Relaxed structures: RuCo2NiSi8

Shear strain was applied to RuCo2NiSi8 between [010] and [100]. The strain is the decrease of the right angle between them, in hundredths of a radian. Indices refer to the conventional cell of the ordered crystal (Pmmm). On the tetragonal axes of the simpler crystal in which Ni and Ru aren't told apart, [010] is of the type <001> and [100] is of the type <100>. Only the atoms relaxed in the strained cells.

RuCo2NiSi8 (Pmmm), unstable to distortion according to a learned potential, relaxed in PBEsol:
{"group": "Pmmm", "cell": {"a": 3.757, "b": 5.533, "c": 7.591}, "sites": [["Co", "2t", 0.5, 0.5, 0.2412], ["Ni", "1a", 0, 0, 0], ["Ru", "1c", 0, 0, 0.5], ["Si", "2o", 0.5, 0.2504, 0], ["Si", "2p", 0.5, 0.2752, 0.5], ["Si", "4u", 0, 0.2602, 0.2444]]}

RuCo2NiSi8 (Pmmm), +1.2% shear strain between [010] and [100], relaxed in PBEsol:
{"group": "P2/m", "cell": {"a": 3.757, "b": 7.592, "c": 5.533, "beta": 90.69}, "sites": [["Co", "2l", 0.5, 0.2412, 0.5], ["Ni", "1a", 0, 0, 0], ["Ru", "1b", 0, 0.5, 0], ["Si", "2m", 0.4979, 0, 0.7497], ["Si", "2n", 0.4966, 0.5, 0.7248], ["Si", "4o", 0.0027, 0.2444, 0.7398]]}

RuCo2NiSi8 (Pmmm), +2.4% shear strain between [010] and [100], relaxed in PBEsol:
{"group": "P2/m", "cell": {"a": 3.757, "b": 7.592, "c": 5.533, "beta": 91.38}, "sites": [["Co", "2l", 0.5, 0.2412, 0.5], ["Ni", "1a", 0, 0, 0], ["Ru", "1b", 0, 0.5, 0], ["Si", "2m", 0.4959, 0, 0.7497], ["Si", "2n", 0.4932, 0.5, 0.7249], ["Si", "4o", 0.0054, 0.2444, 0.7398]]}

RuCo2NiSi8 (Pmmm), +3.6% shear strain between [010] and [100], relaxed in PBEsol:
{"group": "P2/m", "cell": {"a": 3.758, "b": 7.592, "c": 5.534, "beta": 92.06}, "sites": [["Co", "2l", 0.5, 0.2413, 0.5], ["Ni", "1a", 0, 0, 0], ["Ru", "1b", 0, 0.5, 0], ["Si", "2m", 0.494, 0, 0.7497], ["Si", "2n", 0.4899, 0.5, 0.7249], ["Si", "4o", 0.008, 0.2444, 0.7398]]}
